Relaxed structures: TiIr3

In TiIr3 at 2 GPa, every Ti atom was replaced by Sc, V, Zr or Hf. Each began in the structure of TiIr3, and the atoms and the lattice relaxed at 2 GPa within its symmetry.

TiIr3 (Pm-3m), at 2 GPa, relaxed in BEEF-vdW (VASP):
{"group": "Pm-3m", "cell": {"a": 3.874}, "sites": [["Ir", "3c", 0, 0.5, 0.5], ["Ti", "1a", 0, 0, 0]]}

TiIr3 (Pm-3m), at 2 GPa, relaxed in LDA (our DFT code):
{"group": "Pm-3m", "cell": {"a": 3.803}, "sites": [["Ir", "3c", 0, 0.5, 0.5], ["Ti", "1a", 0, 0, 0]]}

TiIr3 (Pm-3m), at 2 GPa, relaxed in SCAN (VASP):
{"group": "Pm-3m", "cell": {"a": 3.794}, "sites": [["Ir", "3c", 0, 0.5, 0.5], ["Ti", "1a", 0, 0, 0]]}

TiIr3 (Pm-3m), at 2 GPa, relaxed in HISS+SOC (our DFT code):
{"group": "Pm-3m", "cell": {"a": 3.815}, "sites": [["Ir", "3c", 0, 0.5, 0.5], ["Ti", "1a", 0, 0, 0]]}

ScIr3 (Pm-3m), at 2 GPa, relaxed in r2SCAN (our DFT code):
{"group": "Pm-3m", "cell": {"a": 3.909}, "sites": [["Ir", "3c", 0, 0.5, 0.5], ["Sc", "1a", 0, 0, 0]]}

ScIr3 (Pm-3m), at 2 GPa, relaxed in PBEsol (VASP):
{"group": "Pm-3m", "cell": {"a": 3.89}, "sites": [["Ir", "3c", 0, 0.5, 0.5], ["Sc", "1a", 0, 0, 0]]}

ScIr3 (Pm-3m), at 2 GPa, relaxed in BEEF-vdW (VASP):
{"group": "Pm-3m", "cell": {"a": 3.944}, "sites": [["Ir", "3c", 0, 0.5, 0.5], ["Sc", "1a", 0, 0, 0]]}

ScIr3 (Pm-3m), at 2 GPa, relaxed in LDA (our DFT code):
{"group": "Pm-3m", "cell": {"a": 3.862}, "sites": [["Ir", "3c", 0, 0.5, 0.5], ["Sc", "1a", 0, 0, 0]]}

ScIr3 (Pm-3m), at 2 GPa, relaxed in SCAN (VASP):
{"group": "Pm-3m", "cell": {"a": 3.864}, "sites": [["Ir", "3c", 0, 0.5, 0.5], ["Sc", "1a", 0, 0, 0]]}

ScIr3 (Pm-3m), at 2 GPa, relaxed in HSE06 (our DFT code):
{"group": "Pm-3m", "cell": {"a": 3.897}, "sites": [["Ir", "3c", 0, 0.5, 0.5], ["Sc", "1a", 0, 0, 0]]}

ScIr3 (Pm-3m), at 2 GPa, relaxed in HISS+SOC (our DFT code):
{"group": "Pm-3m", "cell": {"a": 3.888}, "sites": [["Ir", "3c", 0, 0.5, 0.5], ["Sc", "1a", 0, 0, 0]]}

VIr3 (Pm-3m), at 2 GPa, relaxed in r2SCAN (our DFT code):
{"group": "Pm-3m", "cell": {"a": 3.802}, "sites": [["Ir", "3c", 0, 0.5, 0.5], ["V", "1a", 0, 0, 0]]}

VIr3 (Pm-3m), at 2 GPa, relaxed in PBEsol (VASP):
{"group": "Pm-3m", "cell": {"a": 3.789}, "sites": [["Ir", "3c", 0, 0.5, 0.5], ["V", "1a", 0, 0, 0]]}

VIr3 (Pm-3m), at 2 GPa, relaxed in BEEF-vdW (VASP):
{"group": "Pm-3m", "cell": {"a": 3.834}, "sites": [["Ir", "3c", 0, 0.5, 0.5], ["V", "1a", 0, 0, 0]]}

VIr3 (Pm-3m), at 2 GPa, relaxed in LDA (our DFT code):
{"group": "Pm-3m", "cell": {"a": 3.766}, "sites": [["Ir", "3c", 0, 0.5, 0.5], ["V", "1a", 0, 0, 0]]}

VIr3 (Pm-3m), at 2 GPa, relaxed in SCAN (VASP):
{"group": "Pm-3m", "cell": {"a": 3.753}, "sites": [["Ir", "3c", 0, 0.5, 0.5], ["V", "1a", 0, 0, 0]]}

VIr3 (Pm-3m), at 2 GPa, relaxed in HSE06 (our DFT code):
{"group": "Pm-3m", "cell": {"a": 3.784}, "sites": [["Ir", "3c", 0, 0.5, 0.5], ["V", "1a", 0, 0, 0]]}

VIr3 (Pm-3m), at 2 GPa, relaxed in HISS+SOC (our DFT code):
{"group": "Pm-3m", "cell": {"a": 3.771}, "sites": [["Ir", "3c", 0, 0.5, 0.5], ["V", "1a", 0, 0, 0]]}

ZrIr3 (Pm-3m), at 2 GPa, relaxed in r2SCAN (our DFT code):
{"group": "Pm-3m", "cell": {"a": 3.946}, "sites": [["Ir", "3c", 0, 0.5, 0.5], ["Zr", "1a", 0, 0, 0]]}

ZrIr3 (Pm-3m), at 2 GPa, relaxed in PBEsol (VASP):
{"group": "Pm-3m", "cell": {"a": 3.926}, "sites": [["Ir", "3c", 0, 0.5, 0.5], ["Zr", "1a", 0, 0, 0]]}

ZrIr3 (Pm-3m), at 2 GPa, relaxed in BEEF-vdW (VASP):
{"group": "Pm-3m", "cell": {"a": 3.978}, "sites": [["Ir", "3c", 0, 0.5, 0.5], ["Zr", "1a", 0, 0, 0]]}

ZrIr3 (Pm-3m), at 2 GPa, relaxed in LDA (our DFT code):
{"group": "Pm-3m", "cell": {"a": 3.903}, "sites": [["Ir", "3c", 0, 0.5, 0.5], ["Zr", "1a", 0, 0, 0]]}

ZrIr3 (Pm-3m), at 2 GPa, relaxed in SCAN (VASP):
{"group": "Pm-3m", "cell": {"a": 3.904}, "sites": [["Ir", "3c", 0, 0.5, 0.5], ["Zr", "1a", 0, 0, 0]]}

ZrIr3 (Pm-3m), at 2 GPa, relaxed in HSE06 (our DFT code):
{"group": "Pm-3m", "cell": {"a": 3.929}, "sites": [["Ir", "3c", 0, 0.5, 0.5], ["Zr", "1a", 0, 0, 0]]}

ZrIr3 (Pm-3m), at 2 GPa, relaxed in HISS+SOC (our DFT code):
{"group": "Pm-3m", "cell": {"a": 3.92}, "sites": [["Ir", "3c", 0, 0.5, 0.5], ["Zr", "1a", 0, 0, 0]]}

HfIr3 (Pm-3m), at 2 GPa, relaxed in r2SCAN (our DFT code):
{"group": "Pm-3m", "cell": {"a": 3.933}, "sites": [["Hf", "1a", 0, 0, 0], ["Ir", "3c", 0, 0.5, 0.5]]}

HfIr3 (Pm-3m), at 2 GPa, relaxed in PBEsol (VASP):
{"group": "Pm-3m", "cell": {"a": 3.913}, "sites": [["Hf", "1a", 0, 0, 0], ["Ir", "3c", 0, 0.5, 0.5]]}

HfIr3 (Pm-3m), at 2 GPa, relaxed in BEEF-vdW (VASP):
{"group": "Pm-3m", "cell": {"a": 3.964}, "sites": [["Hf", "1a", 0, 0, 0], ["Ir", "3c", 0, 0.5, 0.5]]}

HfIr3 (Pm-3m), at 2 GPa, relaxed in LDA (our DFT code):
{"group": "Pm-3m", "cell": {"a": 3.892}, "sites": [["Hf", "1a", 0, 0, 0], ["Ir", "3c", 0, 0.5, 0.5]]}

HfIr3 (Pm-3m), at 2 GPa, relaxed in SCAN (VASP):
{"group": "Pm-3m", "cell": {"a": 3.88}, "sites": [["Hf", "1a", 0, 0, 0], ["Ir", "3c", 0, 0.5, 0.5]]}

HfIr3 (Pm-3m), at 2 GPa, relaxed in HSE06 (our DFT code):
{"group": "Pm-3m", "cell": {"a": 3.922}, "sites": [["Hf", "1a", 0, 0, 0], ["Ir", "3c", 0, 0.5, 0.5]]}

HfIr3 (Pm-3m), at 2 GPa, relaxed in HISS+SOC (our DFT code):
{"group": "Pm-3m", "cell": {"a": 3.912}, "sites": [["Hf", "1a", 0, 0, 0], ["Ir", "3c", 0, 0.5, 0.5]]}
